Computed properties of La3Pt2CuIn3 (P-62m)

The starting structure is a calculated one from the Open Quantum Materials Database.

Method
Structure relaxed by r2SCAN in our DFT code. Also run on that structure: the hybrid HSE06 (our DFT code). Relaxed separately: PBEsol (our DFT code) and the machine-learned potential SevenNet-l3i5.

Computing times, on virtual CPUs of a shared AMD EPYC server
Method | k-points | One run
r2SCAN (our DFT code) | 5×5×8 | 76 s on 1 CPU
r2SCAN (VASP) | 5×5×8 | not given
PBEsol (our DFT code) | 5×5×8 | 47 s on 1 CPU
r2SCAN+SOC (our DFT code) | 5×5×8 | 2 min on 2 CPUs
HSE06 (our DFT code) | 5×5×8 | 70 s on 8 CPUs
HISS (our DFT code) | 5×5×8 | 71 s on 8 CPUs
SevenNet-l3i5 | n/a | under 1 s on 1 CPU
One run is the wall time to compute the 9-atom cell from scratch, at fixed geometry with those k-points, plus any analysis of its bands, orbitals and charges, which differs between methods.

HSE06 tends to make a metal's bands too wide and its moments too large, so a GGA is often nearer to measurement. The density of states is a broadened average over interpolated bands, and can be 20% or more from the value at the Fermi level itself.

Properties
Formation energy (eV/atom): r2SCAN gives −0.922, PBEsol gives −0.813, SevenNet-l3i5 gives −0.834
Volume per atom (Å³): r2SCAN gives 23.79, PBEsol gives 22.95, SevenNet-l3i5 gives 24.18
Bulk modulus (GPa): PBEsol gives 89, SevenNet-l3i5 gives 78
Density of states at E_F (states/eV per atom): r2SCAN gives 0.57, HSE06 gives 0.47, PBEsol gives 0.62
Highest phonon at Γ (cm⁻¹): PBEsol gives 171, SevenNet-l3i5 gives 133

It has no band gap in r2SCAN. It has none in HSE06 or HISS either.

Stability
At 0 K, PBEsol finds no imaginary vibration at the zone centre.

Structure
Hexagonal, P-62m (No. 189), with a = 7.738 Å, c = 4.128 Å
Cu 1a (0, 0, 0)
In 3g (0, 0.2384, 1/2)
La 3f (0, 0.5809, 0)
Pt 2d (1/3, 2/3, 1/2)